Relaxed structures: AuCu

Hydrostatic pressure was applied to AuCu. The atoms and the lattice relaxed at each pressure.

AuCu (P4/mmm), relaxed in WC (Quantum ESPRESSO):
{"group": "P4/mmm", "cell": {"a": 2.835, "c": 3.555}, "sites": [["Au", "1a", 0, 0, 0], ["Cu", "1d", 0.5, 0.5, 0.5]]}

AuCu (P4/mmm), relaxed in MS2 (GPAW):
{"group": "P4/mmm", "cell": {"a": 2.838, "c": 3.544}, "sites": [["Au", "1a", 0, 0, 0], ["Cu", "1d", 0.5, 0.5, 0.5]]}

AuCu (P4/mmm), relaxed in PBEsol (SIESTA):
{"group": "P4/mmm", "cell": {"a": 2.887, "c": 3.416}, "sites": [["Au", "1a", 0, 0, 0], ["Cu", "1d", 0.5, 0.5, 0.5]]}

AuCu (P4/mmm), at 1.5 GPa, relaxed in PBE (VASP):
{"group": "P4/mmm", "cell": {"a": 2.867, "c": 3.613}, "sites": [["Au", "1a", 0, 0, 0], ["Cu", "1d", 0.5, 0.5, 0.5]]}

AuCu (P4/mmm), at 1.5 GPa, relaxed in WC (Quantum ESPRESSO):
{"group": "P4/mmm", "cell": {"a": 2.828, "c": 3.541}, "sites": [["Au", "1a", 0, 0, 0], ["Cu", "1d", 0.5, 0.5, 0.5]]}

AuCu (P4/mmm), at 3 GPa, relaxed in PBE (VASP):
{"group": "P4/mmm", "cell": {"a": 2.858, "c": 3.599}, "sites": [["Au", "1a", 0, 0, 0], ["Cu", "1d", 0.5, 0.5, 0.5]]}

AuCu (P4/mmm), at 3 GPa, relaxed in WC (Quantum ESPRESSO):
{"group": "P4/mmm", "cell": {"a": 2.822, "c": 3.529}, "sites": [["Au", "1a", 0, 0, 0], ["Cu", "1d", 0.5, 0.5, 0.5]]}

AuCu (P4/mmm), at 4.5 GPa, relaxed in PBE (VASP):
{"group": "P4/mmm", "cell": {"a": 2.85, "c": 3.585}, "sites": [["Au", "1a", 0, 0, 0], ["Cu", "1d", 0.5, 0.5, 0.5]]}

AuCu (P4/mmm), at 4.5 GPa, relaxed in WC (Quantum ESPRESSO):
{"group": "P4/mmm", "cell": {"a": 2.815, "c": 3.517}, "sites": [["Au", "1a", 0, 0, 0], ["Cu", "1d", 0.5, 0.5, 0.5]]}

AuCu (P4/mmm), at 6 GPa, relaxed in PBE (VASP):
{"group": "P4/mmm", "cell": {"a": 2.843, "c": 3.572}, "sites": [["Au", "1a", 0, 0, 0], ["Cu", "1d", 0.5, 0.5, 0.5]]}

AuCu (P4/mmm), at 6 GPa, relaxed in WC (Quantum ESPRESSO):
{"group": "P4/mmm", "cell": {"a": 2.81, "c": 3.506}, "sites": [["Au", "1a", 0, 0, 0], ["Cu", "1d", 0.5, 0.5, 0.5]]}

AuCu (P4/mmm), at 6 GPa, relaxed in MS2 (GPAW):
{"group": "P4/mmm", "cell": {"a": 2.815, "c": 3.49}, "sites": [["Au", "1a", 0, 0, 0], ["Cu", "1d", 0.5, 0.5, 0.5]]}

AuCu (P4/mmm), at 6 GPa, relaxed in PBEsol (SIESTA):
{"group": "P4/mmm", "cell": {"a": 2.84, "c": 3.415}, "sites": [["Au", "1a", 0, 0, 0], ["Cu", "1d", 0.5, 0.5, 0.5]]}
